Crystal record: ZrVN2 (Imm2)

ZrVN2 was derived from NbVN2 (Imm2; itself made from NbN by substitution) by replacing Nb by Zr.

The geometry is from PBEsol (Quantum ESPRESSO, 50 Ry cutoff) under symmetry constraints. Single-point runs followed with r2SCAN (VASP) and revPBE (VASP). Values from the machine-learned potential PET-OMat-S follow a separate relaxation.

Computing times, on virtual CPUs of a shared server
Method | k-points | One run
PBEsol (Quantum ESPRESSO) | 14×14×14 | 3.6 min on 8 CPUs
revPBE (VASP) | 14×14×14 | not given
r2SCAN (VASP) | 14×14×14 | not given
PET-OMat-S | n/a | under 1 s on 1 CPU
One run is the wall time to compute the 4-atom cell from scratch, at fixed geometry with those k-points, plus any analysis of its bands, orbitals and charges, which differs between methods.

The Fermi velocity is from interpolated bands, which at times puts it 10 to 20% too low. The density of states is a broadened average over interpolated bands, and can be 20% or more from the value at the Fermi level itself. Bulk ZrVN2 was computed with parallel spins. At its relaxed geometry under PBEsol, one antiparallel start ends within 15 meV per magnetic atom, so the true order is left open.

Property | PBEsol | PET-OMat-S | r2SCAN | revPBE
Formation energy (eV/atom) | −1.334 | −1.208 | n/a | n/a
Spin moment per atom (μB) | 0.15 | n/a | 0.25 | 0.21
Volume per atom (Å³) | 10.34 | 10.59 | n/a | n/a
Bulk modulus (GPa) | n/a | 242 | n/a | n/a
Density of states at E_F (states/eV per atom) | 0.61 | n/a | 0.22 | 0.45
Mean Fermi velocity (10⁵ m/s) | 2.0 | n/a | 1.8 | 2.0

It has no band gap in PBEsol, and the states at the Fermi level are mainly V d and Zr d.

At 0 K, PET-OMat-S finds no imaginary vibration in a supercell of 32 atoms.

data_ZrVN2
_symmetry_space_group_name_H-M 'Imm2'
_symmetry_Int_Tables_number 44
_cell_length_a 2.919
_cell_length_b 5.562
_cell_length_c 5.094
_cell_angle_alpha 90
_cell_angle_beta 90
_cell_angle_gamma 90
loop_
_atom_site_label
_atom_site_fract_x
_atom_site_fract_y
_atom_site_fract_z
N1 0 0.2361 0.6716
V1 0 0.5 0.3249
Zr1 0 0 0.3319